Relaxed structures: NbTi3Si4

One point defect at a time was put into strained NbTi3Si4: Si vacancy (site 2 of 2); Ti vacancy (site 3 of 3). The perfect cell has 32 atoms. Its lattice was held, and the atoms relaxed.

NbTi3Si4 (Pmmm), under -1.2% of biaxial strain in the (001) plane (on the ordered crystal's own axes), relaxed in PBEsol (Quantum ESPRESSO):
{"group": "Pmmm", "cell": {"a": 3.506, "b": 4.262, "c": 7.66}, "sites": [["Nb", "1b", 0.5, 0, 0], ["Si", "2q", 0, 0, 0.255], ["Si", "2t", 0.5, 0.5, 0.2519], ["Ti", "1d", 0.5, 0, 0.5], ["Ti", "1e", 0, 0.5, 0], ["Ti", "1g", 0, 0.5, 0.5]]}

A neutral Si vacancy (site 2 of 2) in NbTi3Si4 (Pmmm), under -1.2% of biaxial strain in the (001) plane (on the ordered crystal's own axes), 32-atom cell, relaxed in PBEsol (Quantum ESPRESSO):
{"group": "Fmm2", "cell": {"a": 8.524, "b": 14.024, "c": 15.32}, "sites": [["Nb", "8b", 0.25, 0.25, 0.3545], ["Nb", "8d", 0.2472, 0, 0.8436], ["Si", "4a", 0, 0, 0.2237], ["Si", "4a", 0, 0, 0.479], ["Si", "4a", 0, 0, 0.9724], ["Si", "8c", 0, 0.2487, 0.224], ["Si", "8c", 0, 0.2499, 0.9759], ["Si", "16e", 0.2496, 0.1302, 0.7225], ["Si", "16e", 0.2498, 0.1198, 0.477], ["Ti", "8b", 0.25, 0.25, 0.0942], ["Ti", "8c", 0, 0.1239, 0.3494], ["Ti", "8c", 0, 0.1241, 0.0997], ["Ti", "8c", 0, 0.1251, 0.8445], ["Ti", "8c", 0, 0.1256, 0.6041], ["Ti", "8d", 0.2482, 0, 0.6056]]}

A neutral Ti vacancy (site 3 of 3) in NbTi3Si4 (Pmmm), under -1.2% of biaxial strain in the (001) plane (on the ordered crystal's own axes), 32-atom cell, relaxed in PBEsol (Quantum ESPRESSO):
{"group": "Fmmm", "cell": {"a": 8.524, "b": 14.024, "c": 15.32}, "sites": [["Nb", "16o", 0.2329, 0.1231, 0], ["Si", "16j", 0.25, 0.25, 0.1255], ["Si", "16m", 0, 0.121, 0.1254], ["Si", "16m", 0, 0.1254, 0.376], ["Si", "16n", 0.2444, 0, 0.1274], ["Ti", "4b", 0, 0, 0.5], ["Ti", "8c", 0, 0.25, 0.25], ["Ti", "8h", 0, 0.2448, 0.5], ["Ti", "8i", 0, 0, 0.2556], ["Ti", "16k", 0.25, 0.1254, 0.25]]}
